Relaxed structures: Al3NP2

Hydrostatic pressure was applied to Al3NP2. The atoms and the lattice relaxed at each pressure.

Al3NP2 (P63mc), relaxed in HSE06 (VASP):
{"group": "P6_3mc", "cell": {"a": 3.609, "c": 17.854}, "sites": [["Al", "2b", "1/3", "2/3", 0.0188], ["Al", "2b", "1/3", "2/3", 0.3337], ["Al", "2b", "1/3", "2/3", 0.6502], ["N", "2b", "1/3", "2/3", 0.1241], ["P", "2b", "1/3", "2/3", 0.4659], ["P", "2b", "1/3", "2/3", 0.7823]]}

Al3NP2 (P63mc), relaxed in r2SCAN+D4 (VASP):
{"group": "P6_3mc", "cell": {"a": 3.6, "c": 17.806}, "sites": [["Al", "2b", "1/3", "2/3", 0.0187], ["Al", "2b", "1/3", "2/3", 0.3337], ["Al", "2b", "1/3", "2/3", 0.6502], ["N", "2b", "1/3", "2/3", 0.1242], ["P", "2b", "1/3", "2/3", 0.4658], ["P", "2b", "1/3", "2/3", 0.7823]]}

Al3NP2 (P63mc), relaxed in BLYP (SIESTA):
{"group": "P6_3mc", "cell": {"a": 3.711, "c": 18.225}, "sites": [["Al", "2b", "1/3", "2/3", 0.0175], ["Al", "2b", "1/3", "2/3", 0.3334], ["Al", "2b", "1/3", "2/3", 0.6514], ["N", "2b", "1/3", "2/3", 0.1233], ["P", "2b", "1/3", "2/3", 0.466], ["P", "2b", "1/3", "2/3", 0.7834]]}

Al3NP2 (P63mc), at 2.5 GPa, relaxed in HSE06 (VASP):
{"group": "P6_3mc", "cell": {"a": 3.579, "c": 17.754}, "sites": [["Al", "2b", "1/3", "2/3", 0.019], ["Al", "2b", "1/3", "2/3", 0.3338], ["Al", "2b", "1/3", "2/3", 0.6501], ["N", "2b", "1/3", "2/3", 0.1245], ["P", "2b", "1/3", "2/3", 0.4657], ["P", "2b", "1/3", "2/3", 0.782]]}

Al3NP2 (P63mc), at 2.5 GPa, relaxed in PBEsol (Quantum ESPRESSO):
{"group": "P6_3mc", "cell": {"a": 3.576, "c": 17.768}, "sites": [["Al", "2b", "1/3", "2/3", 0.0191], ["Al", "2b", "1/3", "2/3", 0.3339], ["Al", "2b", "1/3", "2/3", 0.6498], ["N", "2b", "1/3", "2/3", 0.125], ["P", "2b", "1/3", "2/3", 0.4656], ["P", "2b", "1/3", "2/3", 0.7817]]}

Al3NP2 (P63mc), at 2.5 GPa, relaxed in r2SCAN (VASP):
{"group": "P6_3mc", "cell": {"a": 3.583, "c": 17.747}, "sites": [["Al", "2b", "1/3", "2/3", 0.0188], ["Al", "2b", "1/3", "2/3", 0.3337], ["Al", "2b", "1/3", "2/3", 0.6502], ["N", "2b", "1/3", "2/3", 0.1244], ["P", "2b", "1/3", "2/3", 0.4657], ["P", "2b", "1/3", "2/3", 0.7822]]}

Al3NP2 (P63mc), at 2.5 GPa, relaxed in r2SCAN+D4 (VASP):
{"group": "P6_3mc", "cell": {"a": 3.571, "c": 17.705}, "sites": [["Al", "2b", "1/3", "2/3", 0.0189], ["Al", "2b", "1/3", "2/3", 0.3338], ["Al", "2b", "1/3", "2/3", 0.6501], ["N", "2b", "1/3", "2/3", 0.1246], ["P", "2b", "1/3", "2/3", 0.4657], ["P", "2b", "1/3", "2/3", 0.782]]}

Al3NP2 (P63mc), at 2.5 GPa, relaxed in BLYP (SIESTA):
{"group": "P6_3mc", "cell": {"a": 3.673, "c": 18.087}, "sites": [["Al", "2b", "1/3", "2/3", 0.0177], ["Al", "2b", "1/3", "2/3", 0.3335], ["Al", "2b", "1/3", "2/3", 0.6512], ["N", "2b", "1/3", "2/3", 0.1237], ["P", "2b", "1/3", "2/3", 0.4658], ["P", "2b", "1/3", "2/3", 0.783]]}

Al3NP2 (P63mc), at 5 GPa, relaxed in HSE06 (VASP):
{"group": "P6_3mc", "cell": {"a": 3.55, "c": 17.663}, "sites": [["Al", "2b", "1/3", "2/3", 0.0191], ["Al", "2b", "1/3", "2/3", 0.3339], ["Al", "2b", "1/3", "2/3", 0.65], ["N", "2b", "1/3", "2/3", 0.1248], ["P", "2b", "1/3", "2/3", 0.4655], ["P", "2b", "1/3", "2/3", 0.7817]]}

Al3NP2 (P63mc), at 5 GPa, relaxed in PBEsol (Quantum ESPRESSO):
{"group": "P6_3mc", "cell": {"a": 3.547, "c": 17.675}, "sites": [["Al", "2b", "1/3", "2/3", 0.0193], ["Al", "2b", "1/3", "2/3", 0.334], ["Al", "2b", "1/3", "2/3", 0.6497], ["N", "2b", "1/3", "2/3", 0.1253], ["P", "2b", "1/3", "2/3", 0.4654], ["P", "2b", "1/3", "2/3", 0.7814]]}

Al3NP2 (P63mc), at 5 GPa, relaxed in r2SCAN (VASP):
{"group": "P6_3mc", "cell": {"a": 3.556, "c": 17.654}, "sites": [["Al", "2b", "1/3", "2/3", 0.0189], ["Al", "2b", "1/3", "2/3", 0.3338], ["Al", "2b", "1/3", "2/3", 0.6501], ["N", "2b", "1/3", "2/3", 0.1247], ["P", "2b", "1/3", "2/3", 0.4655], ["P", "2b", "1/3", "2/3", 0.7819]]}

Al3NP2 (P63mc), at 5 GPa, relaxed in r2SCAN+D4 (VASP):
{"group": "P6_3mc", "cell": {"a": 3.544, "c": 17.615}, "sites": [["Al", "2b", "1/3", "2/3", 0.019], ["Al", "2b", "1/3", "2/3", 0.3339], ["Al", "2b", "1/3", "2/3", 0.65], ["N", "2b", "1/3", "2/3", 0.1248], ["P", "2b", "1/3", "2/3", 0.4655], ["P", "2b", "1/3", "2/3", 0.7817]]}

Al3NP2 (P63mc), at 5 GPa, relaxed in BLYP (SIESTA):
{"group": "P6_3mc", "cell": {"a": 3.639, "c": 17.965}, "sites": [["Al", "2b", "1/3", "2/3", 0.0179], ["Al", "2b", "1/3", "2/3", 0.3336], ["Al", "2b", "1/3", "2/3", 0.6511], ["N", "2b", "1/3", "2/3", 0.1241], ["P", "2b", "1/3", "2/3", 0.4656], ["P", "2b", "1/3", "2/3", 0.7827]]}

Al3NP2 (P63mc), at 7.5 GPa, relaxed in HSE06 (VASP):
{"group": "P6_3mc", "cell": {"a": 3.525, "c": 17.58}, "sites": [["Al", "2b", "1/3", "2/3", 0.0193], ["Al", "2b", "1/3", "2/3", 0.334], ["Al", "2b", "1/3", "2/3", 0.6499], ["N", "2b", "1/3", "2/3", 0.125], ["P", "2b", "1/3", "2/3", 0.4653], ["P", "2b", "1/3", "2/3", 0.7814]]}

Al3NP2 (P63mc), at 7.5 GPa, relaxed in PBEsol (Quantum ESPRESSO):
{"group": "P6_3mc", "cell": {"a": 3.521, "c": 17.591}, "sites": [["Al", "2b", "1/3", "2/3", 0.0195], ["Al", "2b", "1/3", "2/3", 0.3341], ["Al", "2b", "1/3", "2/3", 0.6496], ["N", "2b", "1/3", "2/3", 0.1256], ["P", "2b", "1/3", "2/3", 0.4652], ["P", "2b", "1/3", "2/3", 0.781]]}

Al3NP2 (P63mc), at 7.5 GPa, relaxed in r2SCAN (VASP):
{"group": "P6_3mc", "cell": {"a": 3.53, "c": 17.57}, "sites": [["Al", "2b", "1/3", "2/3", 0.0191], ["Al", "2b", "1/3", "2/3", 0.334], ["Al", "2b", "1/3", "2/3", 0.65], ["N", "2b", "1/3", "2/3", 0.125], ["P", "2b", "1/3", "2/3", 0.4654], ["P", "2b", "1/3", "2/3", 0.7816]]}

Al3NP2 (P63mc), at 7.5 GPa, relaxed in r2SCAN+D4 (VASP):
{"group": "P6_3mc", "cell": {"a": 3.52, "c": 17.533}, "sites": [["Al", "2b", "1/3", "2/3", 0.0192], ["Al", "2b", "1/3", "2/3", 0.334], ["Al", "2b", "1/3", "2/3", 0.6499], ["N", "2b", "1/3", "2/3", 0.1251], ["P", "2b", "1/3", "2/3", 0.4653], ["P", "2b", "1/3", "2/3", 0.7815]]}

Al3NP2 (P63mc), at 7.5 GPa, relaxed in BLYP (SIESTA):
{"group": "P6_3mc", "cell": {"a": 3.609, "c": 17.856}, "sites": [["Al", "2b", "1/3", "2/3", 0.0181], ["Al", "2b", "1/3", "2/3", 0.3337], ["Al", "2b", "1/3", "2/3", 0.6509], ["N", "2b", "1/3", "2/3", 0.1244], ["P", "2b", "1/3", "2/3", 0.4655], ["P", "2b", "1/3", "2/3", 0.7824]]}
